Relaxed structures: Mn2GeBr6

In Mn2GeBr6, one Mn atom in 8 was replaced by Cr, Fe or Cu. All runs used one cell of 36 atoms, in which the atoms and the lattice relaxed.

Cr substituting for Mn in Mn2GeBr6 (C2/m), 1 in 8, spin-polarized, relaxed in r2SCAN+rVV10:
36
Lattice="-8.3834 5.8489 -0.2802 -6.4443 -1.9812 -7.8548 -1.9204 -7.7346 7.4869" pbc="T T T"
Ge -6.497 -1.941 -7.817
Br -15.233 1.935 -6.171
Br -6.849 -0.071 -5.864
Mn -12.617 1.923 -5.543
Br -10.072 1.815 -4.871
Br -10.094 -1.983 -4.792
Br -13.117 -0.027 -3.741
Br -4.634 -1.979 -3.367
Mn -10.542 -3.884 -2.977
Mn -10.528 0.001 -3.015
Cr -10.546 3.874 -2.944
Br -7.935 -3.885 -2.288
Br -7.945 0.025 -2.262
Br -8.062 3.881 -2.298
Br -11.025 -5.788 -1.169
Br -11.035 -1.915 -1.185
Br -11.073 2.001 -1.25
Br -2.648 0.124 -0.695
Ge -8.359 -5.802 -0.366
Ge -8.384 -1.922 -0.31
Ge -8.395 1.968 -0.314
Br -14.042 -3.84 0.219
Br -5.68 -5.808 0.512
Br -5.714 -1.923 0.522
Br -5.766 1.948 0.478
Br -8.799 -3.883 1.629
Br -8.829 -0.006 1.641
Mn -6.178 -7.764 2.274
Mn -6.212 -3.873 2.315
Mn -6.229 0.011 2.319
Br -12.009 -1.95 2.858
Br -3.644 -3.872 3.075
Br -6.653 -5.828 4.114
Br -6.676 -1.931 4.132
Mn -4.099 -5.789 4.92
Br -1.494 -5.758 5.548

Cr substituting for Mn in Mn2GeBr6 (C2/m), 1 in 8, spin-polarized, relaxed in rVV10 (doubtful: it relaxed to a cell whose proportions differ from the given one's by over 8%):
36
Lattice="-8.3782 5.9278 -0.3515 -6.5082 -2.0149 -7.9685 -1.8501 -7.8299 7.5129" pbc="T T T"
Ge -6.557 -1.982 -7.947
Br -6.914 -3.982 -5.966
Br -6.904 -0.063 -5.931
Mn -12.65 1.938 -5.696
Br -10.086 1.825 -5.016
Br -10.108 -2.019 -4.931
Br -13.156 -0.034 -3.869
Br -4.676 -2.012 -3.424
Mn -10.558 -3.938 -3.096
Mn -10.541 -0.003 -3.141
Cr -10.566 3.928 -3.057
Br -7.924 -3.923 -2.411
Br -7.94 0.025 -2.382
Br -11.105 2.036 -1.357
Br -11.054 -5.858 -1.274
Br -11.068 -1.938 -1.291
Br -2.697 0.144 -0.717
Ge -8.346 -5.885 -0.433
Ge -8.375 -1.953 -0.407
Ge -8.399 1.989 -0.37
Br -14.003 -3.892 0.077
Br -5.725 1.972 0.428
Br -5.625 -5.885 0.454
Br -5.668 -1.946 0.47
Br -8.79 -3.94 1.585
Br -8.83 -0.001 1.603
Mn -6.148 -7.863 2.225
Mn -6.178 -3.92 2.275
Mn -6.206 0.011 2.283
Br -11.955 -1.979 2.756
Br -3.59 -3.921 3.049
Br -6.629 -5.897 4.089
Br -6.656 -1.955 4.113
Mn -4.058 -5.858 4.92
Br -9.912 -3.878 5.109
Br -1.422 -5.836 5.537

Fe substituting for Mn in Mn2GeBr6 (C2/m), 1 in 8, spin-polarized, relaxed in r2SCAN+rVV10:
36
Lattice="-8.3887 5.8136 -0.3103 -6.4529 -1.938 -7.8276 -1.9357 -7.7509 7.5167" pbc="T T T"
Ge -6.475 -1.936 -7.813
Br -6.872 -3.865 -5.852
Br -6.872 -0.027 -5.863
Mn -12.657 1.933 -5.509
Br -10.104 -1.936 -4.752
Br -10.103 1.958 -4.741
Br -13.127 0.003 -3.692
Br -4.67 -1.939 -3.342
Mn -10.561 -3.875 -2.944
Mn -10.552 0.021 -2.948
Fe -10.548 3.876 -2.947
Br -7.958 -3.881 -2.265
Br -7.957 0.007 -2.265
Br -11.046 1.965 -1.159
Br -11.051 -5.819 -1.146
Br -11.053 -1.932 -1.147
Br -2.659 -0.028 -0.848
Ge -8.388 -5.814 -0.325
Ge -8.394 -1.94 -0.304
Ge -8.411 1.936 -0.318
Br -14.111 -3.878 0.217
Br -5.716 -5.813 0.523
Br -5.724 -1.935 0.527
Br -5.72 1.937 0.521
Br -8.819 -3.873 1.648
Br -8.826 0.016 1.641
Mn -6.203 -7.751 2.32
Mn -6.225 -3.876 2.324
Mn -6.222 0.005 2.321
Br -12.039 -1.957 2.776
Br -3.655 -3.877 3.075
Br -6.679 -5.818 4.134
Br -6.682 -1.936 4.136
Mn -4.101 -5.836 4.882
Br -9.981 -3.877 5.19
Br -1.506 -5.81 5.559

Fe substituting for Mn in Mn2GeBr6 (C2/m), 1 in 8, spin-polarized, relaxed in rVV10 (doubtful: it relaxed to a cell whose proportions differ from the given one's by over 8%):
36
Lattice="-8.3856 5.8907 -0.3873 -6.5173 -1.9622 -7.9365 -1.8655 -7.8513 7.5485" pbc="T T T"
Ge -6.539 -1.957 -7.927
Br -6.935 -3.918 -5.92
Br -6.937 -0.019 -5.931
Mn -12.692 1.96 -5.658
Br -10.119 -1.96 -4.888
Br -10.116 1.98 -4.881
Br -13.169 0.005 -3.822
Br -4.718 -1.962 -3.393
Mn -10.578 -3.924 -3.06
Mn -10.57 0.03 -3.063
Fe -10.568 3.928 -3.058
Br -7.949 -3.925 -2.385
Br -7.949 0.007 -2.382
Br -11.088 -1.958 -1.252
Br -11.087 1.987 -1.261
Br -11.084 -5.891 -1.247
Br -2.703 -0.022 -0.87
Ge -8.383 -5.887 -0.395
Ge -8.39 -1.963 -0.391
Ge -8.407 1.961 -0.381
Br -14.065 -3.925 0.084
Br -5.67 -5.886 0.471
Br -5.68 -1.959 0.475
Br -5.68 1.963 0.464
Br -8.815 -3.926 1.609
Br -8.823 0.016 1.606
Mn -6.171 -7.848 2.28
Mn -6.195 -3.925 2.286
Mn -6.193 0.003 2.285
Br -11.985 -1.975 2.671
Br -3.604 -3.925 3.051
Br -6.657 -5.892 4.115
Br -6.661 -1.962 4.118
Mn -4.056 -5.915 4.877
Br -9.909 -3.924 5.108
Br -9.82 -0.002 5.164

Cu substituting for Mn in Mn2GeBr6 (C2/m), 1 in 8, spin-polarized, relaxed in r2SCAN+rVV10:
36
Lattice="-8.3443 5.8014 -0.3517 -6.431 -1.894 -7.8265 -1.9461 -7.8335 7.5983" pbc="T T T"
Br -6.845 0.02 -5.862
Br -6.861 -3.809 -5.818
Mn -12.616 1.93 -5.525
Br -10.052 -1.923 -4.697
Br -10.074 2.062 -4.637
Br -13.074 0.028 -3.664
Br -4.571 -1.902 -3.331
Cu -10.507 3.939 -3.058
Mn -10.54 -3.9 -2.906
Mn -10.535 -0.013 -2.861
Br -8.122 3.877 -2.394
Br -7.928 -0.028 -2.256
Br -7.934 -3.93 -2.21
Br -11.056 -5.88 -1.133
Br -11.034 -2.003 -1.106
Br -2.675 -0.115 -0.992
Br -10.978 1.796 -0.99
Ge -8.391 -5.865 -0.277
Ge -8.365 -1.986 -0.262
Ge -8.433 1.882 -0.34
Ge -0.022 -0.028 0.018
Br -14.092 -3.965 0.237
Br -5.747 -5.838 0.533
Br -5.699 -1.976 0.549
Br -5.598 1.91 0.581
Br -8.814 -3.878 1.682
Br -8.77 0.019 1.651
Mn -6.172 -0.008 2.331
Mn -6.176 -7.775 2.36
Mn -6.221 -3.906 2.354
Br -11.984 -1.906 2.664
Br -3.649 -3.9 3.102
Br -6.674 -1.961 4.148
Br -6.686 -5.847 4.163
Mn -4.092 -5.893 4.869
Br -1.52 -5.899 5.631

Cu substituting for Mn in Mn2GeBr6 (C2/m), 1 in 8, spin-polarized, relaxed in rVV10 (doubtful: it relaxed to a cell whose proportions differ from the given one's by over 8%):
36
Lattice="-8.3121 5.8672 -0.4365 -6.4819 -1.9163 -7.9305 -1.8761 -7.9413 7.6329" pbc="T T T"
Br -6.904 -3.865 -5.894
Br -6.893 0.037 -5.933
Mn -12.625 1.946 -5.676
Br -10.048 -1.959 -4.843
Br -10.057 2.02 -4.802
Br -13.091 0.007 -3.798
Br -4.635 -1.94 -3.394
Cu -10.471 3.989 -3.163
Mn -10.528 -3.954 -3.019
Mn -10.514 0.014 -3.014
Br -7.884 -0.052 -2.381
Br -7.906 -3.981 -2.336
Br -11.077 -5.944 -1.233
Br -11.038 -2.025 -1.233
Br -10.991 1.797 -1.114
Br -2.705 -0.049 -0.976
Ge -8.331 5.85 -0.462
Ge -8.335 -2.002 -0.361
Ge -8.388 1.92 -0.431
Ge -8.37 -5.934 -0.329
Br -13.988 -4.011 0.128
Br -5.697 -5.924 0.507
Br -5.629 -2.009 0.496
Br -5.553 1.936 0.524
Br -8.799 -3.942 1.647
Br -8.734 -0.006 1.62
Mn -6.187 -3.966 2.316
Mn -6.136 -0.028 2.288
Mn -6.158 -7.911 2.364
Br -11.915 -1.927 2.564
Br -3.597 -3.963 3.09
Br -6.639 -2.003 4.13
Br -6.67 -5.938 4.156
Mn -4.058 -5.987 4.894
Br -9.892 -4.042 5.149
Br -9.764 -0.12 5.179
